VZrS2Te2 (P-6m2)

This crystal was derived from WMoS2Te2 (P-6m2; itself made from MoTe2 by substitution) by replacing Mo by Zr, then replacing W by V.

How was it computed?
rVV10: plane-wave DFT (VASP), gave the structure
HSE06: hybrid DFT (our DFT code), at the rVV10 geometry
LDA: plane-wave DFT (our DFT code), relaxed for itself

Computing times, on virtual CPUs of a shared Intel Xeon (Granite Rapids) server
Method | k-points | One run
rVV10 (VASP) | 12×12×3 | not given
LDA (our DFT code) | 12×12×3 | 84 s on 1 CPU
HSE06 (our DFT code) | 7×7×2 | 4.5 min on 2 CPUs
One run is the wall time to compute the 6-atom cell from scratch, at fixed geometry with those k-points, plus any analysis of its bands, orbitals and charges, which differs between methods.

The density of states is a broadened average over interpolated bands, and can be 20% or more from the value at the Fermi level itself. The formation energy's elemental references include the S8 molecule. The spins were started parallel, and another order may lie lower. The geometry comes from the rVV10 functional, which tends to make lattice constants too large, by up to about 3%.

Where are the atoms?
The crystal is hexagonal (P-6m2). Its primitive cell in POSCAR format:
VZrS2Te2
1.0
2.9457 0 -1.7007
-2.9457 0 -1.7007
0 13.8025 0
S Zr Te V
2 1 2 1
Direct
0.3333 0.6667 0.8951
0.3333 0.6667 0.1049
0.3333 0.6667 0.5
0 0 0.3377
0 0 0.6623
0 0 0

What does the calculation predict?
Method | Formation energy (eV/atom) | Spin moment per atom (μB) | Volume per atom (Å³) | Density of states at E_F (states/eV per atom)
rVV10 | −0.676 | 0.10 | 23.05 | 0.90
HSE06 | n/a | 0.18 | n/a | n/a
LDA | n/a | 0.00 | n/a | 0.92

It has no band gap in rVV10, and the states at the Fermi level are mainly V d, Zr d and Te p. r2SCAN+rVV10 in our DFT code has no result, as its electronic state failed the program's own checks.